Relaxed structures: TeSe

In strained TeSe, one Se atom in 12 was replaced by P, Sb or I. All runs used one cell of 24 atoms, in which the atoms and the lattice normal to the strained plane relaxed.

TeSe (P3221), under +1.6% of biaxial strain in the (0001) plane, relaxed in PBE+D3(BJ) (VASP):
{"group": "P3_221", "cell": {"a": 4.234, "c": 10.997}, "sites": [["Se", "3b", 0, 0.7599, "5/6"], ["Te", "3a", 0, 0.7112, "1/3"]]}

TeSe (P3221), under +1.6% of biaxial strain in the (0001) plane, relaxed in r2SCAN+D3(BJ) (VASP):
{"group": "P3_221", "cell": {"a": 4.234, "c": 11.171}, "sites": [["Se", "3b", 0, 0.7766, "5/6"], ["Te", "3a", 0, 0.7183, "1/3"]]}

TeSe (P3221), under +1.6% of biaxial strain in the (0001) plane, relaxed in LDA (CP2K):
{"group": "P3_221", "cell": {"a": 4.234, "c": 10.869}, "sites": [["Se", "3b", 0, 0.7494, "5/6"], ["Te", "3a", 0, 0.7128, "1/3"]]}

P substituting for Se in TeSe (P3221), under +1.6% of biaxial strain in the (0001) plane, 1 in 12, relaxed in PBE+D3(BJ) (VASP):
24
Lattice="-8.4679 0 0 4.234 -7.3335 -0.0545 0 0.0806 10.8032" pbc="T T T"
Se -0.492 -6.42 -0.037
Se 1.549 -2.845 -0.014
Se -2.652 -2.73 -0.02
Te -2.743 -4.715 1.767
Te -0.613 -1.086 1.807
Te 1.466 -4.912 1.871
Te -4.743 -1.015 1.905
Se -5.354 -3.693 3.581
Se -1.12 -3.587 3.567
Se -7.44 0.027 3.601
P -3.117 0.027 3.601
Te -0.509 -6.265 5.242
Te -4.847 -6.194 5.341
Te -2.768 -2.368 5.276
Te 1.491 -2.565 5.381
Se 1.582 -4.549 7.168
Se -2.685 -4.435 7.161
Se -4.726 -0.86 7.185
Se -0.498 -0.844 7.203
Te -5.172 -3.592 9
Te -0.938 -3.608 8.951
Te -7.219 0.067 9.003
Te -2.997 0.067 9.003
Se -4.732 -6.355 10.748

P substituting for Se in TeSe (P3221), under +1.6% of biaxial strain in the (0001) plane, 1 in 12, relaxed in LDA (CP2K):
24
Lattice="-8.4679 0 0 4.234 -7.3335 -0.0507 0 0.0761 10.6785" pbc="T T T"
Se -0.514 -6.379 -0.036
Se -2.672 -2.699 -0.013
Te 1.475 -4.887 1.837
Te -2.74 -4.718 1.751
Te -0.613 -1.087 1.787
Te -4.748 -1.015 1.874
Se -5.303 -3.69 3.539
Se -1.069 -3.593 3.53
Se -7.399 0.025 3.559
P -3.093 0.025 3.559
Te -0.515 -6.268 5.194
Te -2.759 -2.396 5.231
Te -4.847 -6.196 5.282
Te 1.494 -2.565 5.317
Se 1.562 -4.584 7.081
Se -2.706 -4.497 7.097
Se -4.748 -0.904 7.105
Se -0.525 -0.883 7.115
Te -5.168 -3.595 8.891
Te -0.934 -3.612 8.855
Te -7.227 0.063 8.899
Te -2.998 0.063 8.899
Se -4.759 -6.324 10.631
Se 1.528 -2.71 10.65

Sb substituting for Se in TeSe (P3221), under +1.6% of biaxial strain in the (0001) plane, 1 in 12, relaxed in PBE+D3(BJ) (VASP):
24
Lattice="-8.4679 0 0 4.234 -7.3338 -0.1048 0 0.1551 10.9959" pbc="T T T"
Se -4.769 -6.401 -0.091
Se -2.632 -2.712 -0.022
Te 1.484 -4.773 1.823
Te -2.722 -4.686 1.781
Te -4.862 -1.093 1.782
Te -0.506 -1.072 1.822
Se -5.36 -3.636 3.598
Se -1.126 -3.594 3.627
Se -7.363 0.052 3.665
Sb -2.956 0.052 3.665
Te -4.74 -6.158 5.404
Te -0.628 -6.137 5.444
Te -2.75 -2.457 5.403
Te 1.512 -2.545 5.445
Se 1.602 -4.518 7.248
Se -4.72 -0.795 7.332
Se -0.535 -0.829 7.317
Se -2.785 -4.618 7.545
Te -5.176 -3.527 9.077
Te -0.942 -3.548 9.144
Te -7.247 0.129 9.163
Te -3.016 0.129 9.163
Se 1.449 -2.457 10.677
Se -0.486 -6.28 10.89

Sb substituting for Se in TeSe (P3221), under +1.6% of biaxial strain in the (0001) plane, 1 in 12, relaxed in LDA (CP2K):
24
Lattice="-8.4679 0 0 4.234 -7.3336 -0.0895 0 0.1347 10.8403" pbc="T T T"
Se 3.67 -6.364 -0.075
Se -2.649 -2.683 -0.011
Te 1.486 -4.782 1.792
Te -2.726 -4.695 1.768
Te -4.872 -1.099 1.754
Te -0.522 -1.077 1.79
Se -5.313 -3.641 3.547
Se -1.079 -3.603 3.591
Se -7.334 0.045 3.613
Sb -2.948 0.045 3.613
Te -4.756 -6.166 5.347
Te -2.748 -2.462 5.346
Te -0.638 -6.144 5.383
Te 1.507 -2.549 5.369
Se 1.585 -4.561 7.148
Se -0.564 -0.88 7.212
Se -4.74 -0.845 7.228
Se -2.794 -4.644 7.442
Te -0.916 -3.56 9.026
Te -5.15 -3.549 8.952
Te -7.241 0.112 9.034
Te -3.002 0.112 9.034
Se 1.44 -2.465 10.536
Se -0.506 -6.264 10.75

I substituting for Se in TeSe (P3221), under +1.6% of biaxial strain in the (0001) plane, 1 in 12, relaxed in PBE+D3(BJ) (VASP):
24
Lattice="-8.4679 0 0 4.234 -7.3334 -0.0057 0 0.0088 11.1659" pbc="T T T"
Te -5.042 -1.213 1.613
Te 1.478 -4.644 1.798
Te -0.556 -1.074 1.815
Te -2.73 -4.752 1.863
Se -5.393 -3.641 3.686
Se -7.473 0.003 3.722
I -3.217 0.003 3.722
Se -1.159 -3.687 3.752
Te -4.79 -6.254 5.623
Te -2.756 -2.684 5.64
Te -6.964 -2.576 5.575
Te -0.808 -6.115 5.825
Se 1.635 -4.48 7.442
Se -2.623 -4.608 7.504
Se -0.473 -0.855 7.451
Se -4.742 -0.809 7.49
Te -5.004 -3.679 9.21
Te -7.194 0.007 9.305
Te -2.96 0.007 9.305
Te -0.77 -3.64 9.394
Se -0.508 -6.509 11.114
Se -6.857 -2.711 11.1
Se -4.707 -6.464 11.153
Se -2.599 -2.838 11.162

I substituting for Se in TeSe (P3221), under +1.6% of biaxial strain in the (0001) plane, 1 in 12, relaxed in r2SCAN+D3(BJ) (VASP):
24
Lattice="-8.4679 0 0 4.234 -7.3334 -0.0127 0 0.0193 11.402" pbc="T T T"
Se -2.534 -2.927 0.008
Te -5.04 -1.245 1.588
Te -2.705 -4.742 1.912
Te 1.496 -4.634 1.855
Te -0.574 -1.029 1.871
Se -1.235 -3.676 3.831
Se -5.469 -3.645 3.757
Se -7.571 0.006 3.801
I -3.392 0.006 3.801
Te -4.808 -6.291 5.718
Te -2.738 -2.686 5.733
Te -6.939 -2.578 5.677
Te -0.806 -6.075 6.001
Se 1.7 -4.393 7.581
Se -0.43 -0.778 7.602
Se -2.551 -4.502 7.653
Se -4.71 -0.704 7.664
Te -5.002 -3.672 9.358
Te -7.23 0.016 9.502
Te -2.981 0.016 9.502
Te -0.768 -3.63 9.633
Se -0.476 -6.597 11.327
Se -6.785 -2.799 11.338
Se -4.664 -6.523 11.389

I substituting for Se in TeSe (P3221), under +1.6% of biaxial strain in the (0001) plane, 1 in 12, relaxed in LDA (CP2K):
24
Lattice="-8.4679 0 0 4.234 -7.3334 -0.0057 0 0.0089 10.9998" pbc="T T T"
Te -5.04 -1.191 1.603
Te -2.727 -4.74 1.831
Te 1.482 -4.632 1.769
Te -0.533 -1.07 1.775
Se -5.332 -3.638 3.632
Se -1.098 -3.69 3.696
Se -7.396 0.003 3.667
I -3.12 0.003 3.667
Te -6.961 -2.588 5.496
Te -4.767 -6.257 5.552
Te -2.751 -2.695 5.559
Te -0.806 -6.136 5.725
Se 1.598 -4.536 7.332
Se -0.5 -0.911 7.348
Se -2.666 -4.669 7.383
Se -4.777 -0.864 7.374
Te -5.029 -3.68 9.086
Te -0.795 -3.638 9.242
Te -7.2 0.007 9.166
Te -2.98 0.007 9.166
Se -6.9 -2.65 10.944
Se -0.543 -6.455 10.953
Se -4.734 -6.407 10.979
Se -2.636 -2.783 10.995
